Relaxed structures: HgCdSTe

Films of HgCdSTe with (11-20) faces were cut to different thicknesses. Each has the bulk's composition, and bare surfaces. Indices refer to the conventional cell of the ordered crystal (R3m). The in-plane lattice was held at the bulk's, and all atoms relaxed.

The (11-20) surface of HgCdSTe (R3m), 4.4 Å film, relaxed in r2SCAN (VASP):
8
Lattice="7.6518 -0.0061 0 -2.5335 7.2021 0 0 0 15.2209" pbc="T T F"
Te -1.443 6.449 6.06
S 3.648 2.829 6.556
Cd 3.981 5.21 7.23
Hg 1.503 1.706 7.304
Hg 0.237 5.307 7.917
Cd 5.248 1.609 7.991
S 2.382 6.43 8.665
Te -0.176 2.848 9.16

The (11-20) surface of HgCdSTe (R3m), 4.4 Å film, relaxed in PBE (GPAW):
8
Lattice="7.7269 -0.0007 0 -2.5532 7.2583 0 0 0 15.2209" pbc="T T F"
Te -1.455 6.485 6.059
S 3.693 2.863 6.559
Cd 4.018 5.264 7.22
Hg 1.522 1.718 7.285
Hg 0.245 5.347 7.936
Cd 5.294 1.635 8.001
S 2.417 6.492 8.661
Te -0.179 2.856 9.162

The (11-20) surface of HgCdSTe (R3m), 6.7 Å film, relaxed in r2SCAN (VASP):
12
Lattice="7.6518 -0.0061 0 -2.5335 7.2021 0 0 0 17.4418" pbc="T T F"
Te -1.284 6.245 6.158
S 3.841 2.805 6.567
Hg 1.66 1.661 6.879
Cd 3.9 5.255 7.062
Cd 4.854 1.828 8.721
Te -0.122 2.78 8.721
Hg -0.271 5.631 8.721
S 2.377 6.412 8.721
Cd 3.9 5.255 10.38
Hg 1.66 1.661 10.563
S 3.841 2.805 10.874
Te -1.284 6.245 11.283

The (11-20) surface of HgCdSTe (R3m), 6.7 Å film, relaxed in PBE (GPAW):
12
Lattice="7.7269 -0.0007 0 -2.5532 7.2583 0 0 0 17.4418" pbc="T T F"
Te -1.3 6.285 6.149
S 3.868 2.838 6.556
Hg 1.662 1.675 6.841
Cd 3.945 5.302 7.047
Cd 4.9 1.868 8.721
Te -0.128 2.79 8.721
Hg -0.214 5.653 8.721
S 2.423 6.478 8.721
Cd 3.945 5.302 10.395
Hg 1.662 1.675 10.601
S 3.868 2.838 10.885
Te -1.3 6.285 11.293

The (11-20) surface of HgCdSTe (R3m), 8.9 Å film, relaxed in r2SCAN (VASP):
16
Lattice="7.6518 -0.0061 0 -2.5335 7.2021 0 0 0 19.6626" pbc="T T F"
Te -1.338 6.33 5.996
S 3.784 2.78 6.656
Hg 1.582 1.638 7.087
Cd 4.039 5.211 7.203
Hg 0.066 5.493 8.244
Cd 4.879 1.781 8.686
S 2.469 6.379 8.789
Te -0.1 2.776 8.956
Te -1.367 6.377 10.706
S 3.736 2.778 10.874
Cd 3.613 5.382 10.976
Hg 1.333 1.892 11.419
Cd 5.306 1.61 12.46
Hg 0.315 5.239 12.576
S 2.517 6.381 13.007
Te -0.072 2.729 13.667

The (11-20) surface of HgCdSTe (R3m), 8.9 Å film, relaxed in PBE (GPAW):
16
Lattice="7.7269 -0.0007 0 -2.5532 7.2583 0 0 0 19.6626" pbc="T T F"
Te -1.35 6.348 5.987
S 3.835 2.816 6.636
Hg 1.612 1.645 7.005
Cd 4.059 5.268 7.174
Hg 0.053 5.549 8.294
Cd 4.938 1.813 8.679
S 2.501 6.442 8.779
Te -0.093 2.779 8.905
Te -1.369 6.408 10.758
S 3.778 2.813 10.883
Cd 3.661 5.442 10.983
Hg 1.33 1.919 11.369
Cd 5.336 1.639 12.489
Hg 0.335 5.275 12.658
S 2.558 6.445 13.027
Te -0.074 2.719 13.676
